Relaxed structures: Ti2TaGe6

In Ti2TaGe6, every Ta atom was replaced by V or Nb. Each began in the structure of Ti2TaGe6, and the atoms and the lattice relaxed within its symmetry.

Ti2TaGe6 (C222), relaxed in AM05 (VASP):
{"group": "C222", "cell": {"a": 4.896, "b": 8.466, "c": 6.758}, "sites": [["Ge", "4g", 0, 0.3332, 0], ["Ge", "8l", 0.2457, 0.4161, 0.3358], ["Ta", "2a", 0, 0, 0], ["Ti", "4k", 0.25, 0.25, 0.6682]]}

Ti2TaGe6 (C222), relaxed in r2SCAN-L (VASP):
{"group": "C222", "cell": {"a": 4.949, "b": 8.558, "c": 6.789}, "sites": [["Ge", "4g", 0, 0.3331, 0], ["Ge", "8l", 0.2451, 0.4163, 0.3352], ["Ta", "2a", 0, 0, 0], ["Ti", "4k", 0.25, 0.25, 0.6681]]}

Ti2TaGe6 (C222), relaxed in r2SCAN+SOC (our DFT code):
{"group": "C222", "cell": {"a": 4.93, "b": 8.524, "c": 6.776}, "sites": [["Ge", "4g", 0, 0.3334, 0], ["Ge", "8l", 0.2447, 0.4166, 0.3354], ["Ta", "2a", 0, 0, 0], ["Ti", "4k", 0.25, 0.25, 0.6681]]}

Ti2VGe6 (C222), relaxed in AM05 (VASP):
{"group": "C222", "cell": {"a": 4.827, "b": 8.388, "c": 6.688}, "sites": [["Ge", "4g", 0, 0.3316, 0], ["Ge", "8l", 0.249, 0.4182, 0.33], ["Ti", "4k", 0.25, 0.25, 0.6655], ["V", "2a", 0, 0, 0]]}

Ti2VGe6 (C222), relaxed in r2SCAN-L (VASP):
{"group": "C222", "cell": {"a": 4.882, "b": 8.487, "c": 6.723}, "sites": [["Ge", "4g", 0, 0.3314, 0], ["Ge", "8l", 0.2485, 0.4185, 0.3295], ["Ti", "4k", 0.25, 0.25, 0.6654], ["V", "2a", 0, 0, 0]]}

Ti2VGe6 (C222), relaxed in r2SCAN+SOC (our DFT code):
{"group": "C222", "cell": {"a": 4.858, "b": 8.453, "c": 6.706}, "sites": [["Ge", "4g", 0, 0.3318, 0], ["Ge", "8l", 0.2482, 0.4187, 0.3295], ["Ti", "4k", 0.25, 0.25, 0.6654], ["V", "2a", 0, 0, 0]]}

Ti2VGe6 (C222), relaxed in HSE06 (our DFT code):
{"group": "C222", "cell": {"a": 4.842, "b": 8.419, "c": 6.672}, "sites": [["Ge", "4g", 0, 0.3318, 0], ["Ge", "8l", 0.2481, 0.4191, 0.3292], ["Ti", "4k", 0.25, 0.25, 0.6654], ["V", "2a", 0, 0, 0]]}

Ti2NbGe6 (C222), relaxed in AM05 (VASP):
{"group": "C222", "cell": {"a": 4.901, "b": 8.476, "c": 6.766}, "sites": [["Ge", "4g", 0, 0.333, 0], ["Ge", "8l", 0.2459, 0.4164, 0.3355], ["Nb", "2a", 0, 0, 0], ["Ti", "4k", 0.25, 0.25, 0.6673]]}

Ti2NbGe6 (C222), relaxed in r2SCAN-L (VASP):
{"group": "C222", "cell": {"a": 4.955, "b": 8.569, "c": 6.797}, "sites": [["Ge", "4g", 0, 0.3329, 0], ["Ge", "8l", 0.2454, 0.4166, 0.3347], ["Nb", "2a", 0, 0, 0], ["Ti", "4k", 0.25, 0.25, 0.6671]]}

Ti2NbGe6 (C222), relaxed in r2SCAN+SOC (our DFT code):
{"group": "C222", "cell": {"a": 4.937, "b": 8.538, "c": 6.785}, "sites": [["Ge", "4g", 0, 0.3333, 0], ["Ge", "8l", 0.2448, 0.4169, 0.3352], ["Nb", "2a", 0, 0, 0], ["Ti", "4k", 0.25, 0.25, 0.6673]]}

Ti2NbGe6 (C222), relaxed in HSE06 (our DFT code):
{"group": "C222", "cell": {"a": 4.92, "b": 8.504, "c": 6.76}, "sites": [["Ge", "4g", 0, 0.3332, 0], ["Ge", "8l", 0.2445, 0.417, 0.3352], ["Nb", "2a", 0, 0, 0], ["Ti", "4k", 0.25, 0.25, 0.6673]]}
